WMn3O8 (C2/m)

This crystal was derived from CrMn3O8 (C2/m; itself made from MnO2 by substitution) by replacing Cr by W.

The geometry is from PBE (VASP, 520 eV cutoff) under symmetry constraints. Single-point runs followed with r2SCAN (VASP). Values from the machine-learned potential PET-OMat-S follow a separate relaxation.

Computing times, on virtual CPUs of a shared server
Method | k-points | One run
PBE (VASP) | 7×7×7 | 2.1 min on 16 CPUs
r2SCAN (VASP) | 7×7×7 | 5.3 min on 16 CPUs
PET-OMat-S | n/a | under 1 s on 1 CPU
One run is the wall time to compute the 12-atom cell from scratch, at fixed geometry with those k-points, plus any analysis of its bands, orbitals and charges, which differs between methods.

The density of states is a broadened average over interpolated bands, and can be 20% or more from the value at the Fermi level itself. PBE often misses the gap of magnetic compounds like this one. The formation energy's elemental references include antiferromagnetic fcc Mn. Bulk WMn3O8 was computed with one antiparallel order, which can lower its symmetry. At its relaxed geometry under PBE, the parallel order ends about 70 meV per magnetic atom higher, and no other order was tried.

data_WMn3O8
_symmetry_space_group_name_H-M 'C2/m'
_symmetry_Int_Tables_number 12
_cell_length_a 9.305
_cell_length_b 5.764
_cell_length_c 4.677
_cell_angle_alpha 90
_cell_angle_beta 92.97
_cell_angle_gamma 90
loop_
_atom_site_label
_atom_site_fract_x
_atom_site_fract_y
_atom_site_fract_z
O1 0.0964 0.2494 0.3123
O2 0.1501 0 0.8073
O3 0.3484 0 0.197
W1 0 0 0.5
Mn1 0.25 0.25 0
Mn2 0 0.5 0.5

Property | Method and value
Formation energy (eV/atom) | PBE gives −1.829
Spin moment per atom (μB) | PBE gives 0.38, r2SCAN gives 0.39
Volume per atom (Å³) | PBE gives 10.44, PET-OMat-S gives 11.25
Density of states within 0.4 eV of E_F (states/eV per atom) | PBE gives 0.30, r2SCAN gives 0.20

It has no band gap in PBE, and the states at the Fermi level are mainly Mn d. In Quantum ESPRESSO, PBE gives a density of states within 0.4 eV of E_F of 0.23 states/eV per atom.

At 0 K, PET-OMat-S finds almost no stiffness against one strain.